Relaxed structures: GeSi3

Hydrostatic pressure was applied to GeSi3. The atoms and the lattice relaxed at each pressure.

GeSi3 (R3m), at 1 GPa, relaxed in PBEsol (GPAW):
{"group": "R3m", "cell": {"a": 3.874, "c": 18.964}, "sites": [["Ge", "3a", 0, 0, 0.75], ["Si", "3a", 0, 0, 0.2499], ["Si", "3a", 0, 0, 0.3735], ["Si", "3a", 0, 0, 0.8766]]}

GeSi3 (R3m), at 2 GPa, relaxed in PBEsol (GPAW):
{"group": "R3m", "cell": {"a": 3.86, "c": 18.897}, "sites": [["Ge", "3a", 0, 0, 0.25], ["Si", "3a", 0, 0, 0.1234], ["Si", "3a", 0, 0, 0.6265], ["Si", "3a", 0, 0, 0.7501]]}

GeSi3 (R3m), at 3 GPa, relaxed in PBEsol (GPAW):
{"group": "R3m", "cell": {"a": 3.847, "c": 18.833}, "sites": [["Ge", "3a", 0, 0, 0.75], ["Si", "3a", 0, 0, 0.2499], ["Si", "3a", 0, 0, 0.3735], ["Si", "3a", 0, 0, 0.8766]]}

GeSi3 (R3m), at 4 GPa, relaxed in PBEsol (GPAW):
{"group": "R3m", "cell": {"a": 3.835, "c": 18.771}, "sites": [["Ge", "3a", 0, 0, 0.7501], ["Si", "3a", 0, 0, 0.2499], ["Si", "3a", 0, 0, 0.3735], ["Si", "3a", 0, 0, 0.8766]]}
